Computed properties of SrPdNiSi5 (Imm2)

This crystal was modelled from SrPdNiGa5 (Imm2) by replacing Ga by Si.

How was it computed?
VASP relaxed the cell in r2SCAN, with PBE PAW potentials (Si, Ni, Sr_sv, Pd), a 450 eV cutoff, Gaussian smearing of 0.1 eV. A copy was also relaxed with PBEsol (VASP) and the machine-learned potential PET-OMat-S.

Computing times, on virtual CPUs of a shared AMD EPYC server
Method | k-points | One run
r2SCAN (VASP) | 11×11×11 | not given
r2SCAN (GPAW) | 11×11×11 | 24 min on 8 CPUs
PBEsol (VASP) | 11×11×11 | not given
MGGAC (VASP) | 11×11×11 | not given
PET-OMat-S | n/a | under 1 s on 1 CPU
One run is the wall time to compute the 8-atom cell from scratch, at fixed geometry with those k-points, plus any analysis of its bands, orbitals and charges, which differs between methods.

A machine-learned potential finds that this structure, once disturbed, distorts and gains at least 59 meV per atom. The properties listed below are for a state with no moment on Ni. The density of states is a broadened average over interpolated bands, and can be 20% or more from the value at the Fermi level itself.

Where are the atoms?
data_SrPdNiSi5
_symmetry_space_group_name_H-M 'Imm2'
_symmetry_Int_Tables_number 44
_cell_length_a 4.288
_cell_length_b 6.535
_cell_length_c 9.447
_cell_angle_alpha 90
_cell_angle_beta 90
_cell_angle_gamma 90
loop_
_atom_site_label
_atom_site_fract_x
_atom_site_fract_y
_atom_site_fract_z
Ni1 0.5 0 0.254
Si1 0.5 0 0.4864
Si2 0 0.1795 0.3644
Si3 0 0.1886 0.6335
Sr1 0 0 0.0028
Pd1 0 0.5 0.2355

What does the calculation predict?
Property | r2SCAN | PBEsol | PET-OMat-S
Formation energy (eV/atom) | −0.212 | −0.330 | −0.248
Volume per atom (Å³) | 16.55 | 16.31 | 16.93
Density of states at E_F (states/eV per atom) | 0.28 | 0.27 | n/a

It has no band gap in r2SCAN.

What is known of its stability?
At 0 K, PET-OMat-S finds it unstable, with imaginary vibration at the zone centre (down to 91i cm⁻¹).